Relaxed structures: TiSSe

The S and Se atoms of TiSSe were arranged in different patterns on the sites that they share. All patterns used one cell of 12 atoms with 8 of these sites, and the atoms and the lattice relaxed.

TiSSe (C2), I212121 order, relaxed in r2SCAN (VASP):
{"group": "C2", "cell": {"a": 8.024, "b": 10.291, "c": 5.634, "beta": 134.59}, "sites": [["S", "4c", 0.2251, 0.25, 0.475], ["Se", "4c", 0.25, 0.5, 0.9954], ["Ti", "2a", 0, 0.1299, 0], ["Ti", "2b", 0, 0.3701, 0.5]]}

TiSSe (C2), I212121 order, relaxed in PBEsol (VASP):
{"group": "C2", "cell": {"a": 7.763, "b": 10.16, "c": 5.473, "beta": 134.82}, "sites": [["S", "4c", 0.2412, 0.25, 0.4912], ["Se", "4c", 0.25, 0.5, 0.0113], ["Ti", "2a", 0, 0.1303, 0], ["Ti", "2b", 0, 0.3697, 0.5]]}

TiSSe (Cc), relaxed in r2SCAN (VASP):
{"group": "Cc", "cell": {"a": 8.002, "b": 8.012, "c": 6.478, "beta": 127.29}, "sites": [["S", "4a", 0.1344, 0.1135, 0.0004], ["Se", "4a", 0.1203, 0.3722, 0.4997], ["Ti", "4a", 0.2453, 0.1198, 0.7499]]}

TiSSe (Cc), relaxed in PBEsol (VASP):
{"group": "Cc", "cell": {"a": 7.739, "b": 7.739, "c": 6.367, "beta": 126.84}, "sites": [["S", "4a", 0.1271, 0.122, 0.0008], ["Se", "4a", 0.1285, 0.3803, 0.4994], ["Ti", "4a", 0.2444, 0.1194, 0.7498]]}

TiSSe (C2), C2 order, relaxed in r2SCAN (VASP):
{"group": "C2", "cell": {"a": 8.02, "b": 10.275, "c": 8.031, "beta": 90.04}, "sites": [["S", "4c", 0.0139, 0.8739, 0.2668], ["S", "4c", 0.2354, 0.122, 0.5121], ["Se", "4c", 0.0008, 0.3763, 0.7476], ["Se", "4c", 0.2498, 0.6282, 0.0027], ["Ti", "2a", 0, 0.5012, 0], ["Ti", "2b", 0, 0.9984, 0.5], ["Ti", "4c", 0.2487, 0.7498, 0.2578]]}

TiSSe (C2), C2 order, relaxed in PBEsol (VASP):
{"group": "C2", "cell": {"a": 7.756, "b": 10.151, "c": 7.773, "beta": 90.04}, "sites": [["S", "4c", 0.0056, 0.8749, 0.2587], ["S", "4c", 0.2434, 0.1223, 0.5043], ["Se", "4c", 0.007, 0.3753, 0.2599], ["Se", "4c", 0.2421, 0.1279, 0.0054], ["Ti", "2a", 0, 0.5008, 0], ["Ti", "2b", 0, 0.9989, 0.5], ["Ti", "4c", 0.2471, 0.7497, 0.2574]]}

TiSSe (Pc), relaxed in r2SCAN (VASP):
{"group": "Pc", "cell": {"a": 6.516, "b": 8.032, "c": 6.528, "beta": 104.27}, "sites": [["S", "2a", 0.6165, 0.1386, 0.1122], ["S", "2a", 0.6357, 0.3893, 0.6406], ["Se", "2a", 0.1202, 0.3739, 0.1228], ["Se", "2a", 0.1279, 0.1237, 0.6243], ["Ti", "2a", 0.258, 0.1266, 0.0002], ["Ti", "2a", 0.7418, 0.377, 0.9999]]}

TiSSe (Pc), relaxed in PBEsol (VASP):
{"group": "Pc", "cell": {"a": 6.387, "b": 7.773, "c": 6.397, "beta": 105.47}, "sites": [["S", "2a", 0.6244, 0.1309, 0.1204], ["S", "2a", 0.6301, 0.3812, 0.6315], ["Se", "2a", 0.1176, 0.1314, 0.617], ["Se", "2a", 0.1282, 0.3816, 0.1312], ["Ti", "2a", 0.2583, 0.1259, 0.0012], ["Ti", "2a", 0.7414, 0.3763, 0.9987]]}
